Relaxed structures: Cs2SnBrClI4

In Cs2SnBrClI4, every Cs atom was replaced by K or Rb. Each began in the structure of Cs2SnBrClI4, and the atoms and the lattice relaxed within its symmetry.

Cs2SnBrClI4 (I4mm), relaxed in PBE (ABINIT):
{"group": "I4mm", "cell": {"a": 8.358, "c": 11.669}, "sites": [["Br", "2a", 0, 0, 0.7716], ["Cl", "2a", 0, 0, 0.2167], ["Cs", "4b", 0, 0.5, 0.2511], ["I", "8c", 0.245, 0.245, 0.0019], ["Sn", "2a", 0, 0, 0.0018]]}

Cs2SnBrClI4 (I4mm), relaxed in r2SCAN+D3(BJ) (GPAW):
{"group": "I4mm", "cell": {"a": 8.135, "c": 11.151}, "sites": [["Br", "2a", 0, 0, 0.7643], ["Cl", "2a", 0, 0, 0.2242], ["Cs", "4b", 0, 0.5, 0.2513], ["I", "8c", 0.249, 0.249, 0.0017], ["Sn", "2a", 0, 0, 0.0021]]}

K2SnBrClI4 (I4mm), unstable to distortion according to a learned potential, relaxed in PBEsol (VASP):
{"group": "I4mm", "cell": {"a": 8.094, "c": 10.303}, "sites": [["Br", "2a", 0, 0, 0.7479], ["Cl", "2a", 0, 0, 0.2408], ["I", "8c", 0.2491, 0.2491, 0.0018], ["K", "4b", 0, 0.5, 0.2507], ["Sn", "2a", 0, 0, 0.0024]]}

K2SnBrClI4 (I4mm), unstable to distortion according to a learned potential, relaxed in PBE (ABINIT):
{"group": "I4mm", "cell": {"a": 8.318, "c": 10.719}, "sites": [["Br", "2a", 0, 0, 0.7545], ["Cl", "2a", 0, 0, 0.2342], ["I", "8c", 0.2459, 0.2459, 0.002], ["K", "4b", 0, 0.5, 0.2504], ["Sn", "2a", 0, 0, 0.0023]]}

K2SnBrClI4 (I4mm), unstable to distortion according to a learned potential, relaxed in r2SCAN+D3(BJ) (GPAW):
{"group": "I4mm", "cell": {"a": 8.183, "c": 10.113}, "sites": [["Br", "2a", 0, 0, 0.7446], ["Cl", "2a", 0, 0, 0.2446], ["I", "8c", 0.2471, 0.2471, 0.0015], ["K", "4b", 0, 0.5, 0.2512], ["Sn", "2a", 0, 0, 0.0026]]}

Rb2SnBrClI4 (I4mm), unstable to distortion according to a learned potential, relaxed in PBEsol (VASP):
{"group": "I4mm", "cell": {"a": 8.065, "c": 10.686}, "sites": [["Br", "2a", 0, 0, 0.7555], ["Cl", "2a", 0, 0, 0.2329], ["I", "8c", 0.2499, 0.2499, 0.5018], ["Rb", "4b", 0, 0.5, 0.2511], ["Sn", "2a", 0, 0, 0.0021]]}

Rb2SnBrClI4 (I4mm), unstable to distortion according to a learned potential, relaxed in PBE (ABINIT):
{"group": "I4mm", "cell": {"a": 8.324, "c": 11.134}, "sites": [["Br", "2a", 0, 0, 0.7622], ["Cl", "2a", 0, 0, 0.2262], ["I", "8c", 0.2459, 0.2459, 0.0019], ["Rb", "4b", 0, 0.5, 0.251], ["Sn", "2a", 0, 0, 0.002]]}

Rb2SnBrClI4 (I4mm), unstable to distortion according to a learned potential, relaxed in r2SCAN+D3(BJ) (GPAW):
{"group": "I4mm", "cell": {"a": 8.142, "c": 10.567}, "sites": [["Br", "2a", 0, 0, 0.754], ["Cl", "2a", 0, 0, 0.2353], ["I", "8c", 0.2485, 0.2485, 0.0017], ["Rb", "4b", 0, 0.5, 0.2508], ["Sn", "2a", 0, 0, 0.0025]]}

Rb2SnBrClI4 (I4mm), held on the lattice of Cs2SnBrClI4, relaxed in r2SCAN (VASP):
{"group": "I4mm", "cell": {"a": 8.229, "c": 11.359}, "sites": [["Br", "2a", 0, 0, 0.7683], ["Cl", "2a", 0, 0, 0.2204], ["I", "8c", 0.2466, 0.2466, 0.002], ["Rb", "4b", 0, 0.5, 0.2505], ["Sn", "2a", 0, 0, 0.0022]]}

Rb2SnBrClI4 (I4mm), held on the lattice of Cs2SnBrClI4, relaxed in PBEsol (VASP):
{"group": "I4mm", "cell": {"a": 8.053, "c": 11.172}, "sites": [["Br", "2a", 0, 0, 0.7648], ["Cl", "2a", 0, 0, 0.2237], ["I", "8c", 0.2495, 0.2495, 0.502], ["Rb", "4b", 0, 0.5, 0.2507], ["Sn", "2a", 0, 0, 0.0021]]}

Rb2SnBrClI4 (I4mm), held on the lattice of Cs2SnBrClI4, relaxed in r2SCAN+D3(BJ) (GPAW):
{"group": "I4mm", "cell": {"a": 8.135, "c": 11.151}, "sites": [["Br", "2a", 0, 0, 0.7646], ["Cl", "2a", 0, 0, 0.2242], ["I", "8c", 0.2489, 0.2489, 0.0018], ["Rb", "4b", 0, 0.5, 0.2509], ["Sn", "2a", 0, 0, 0.0022]]}
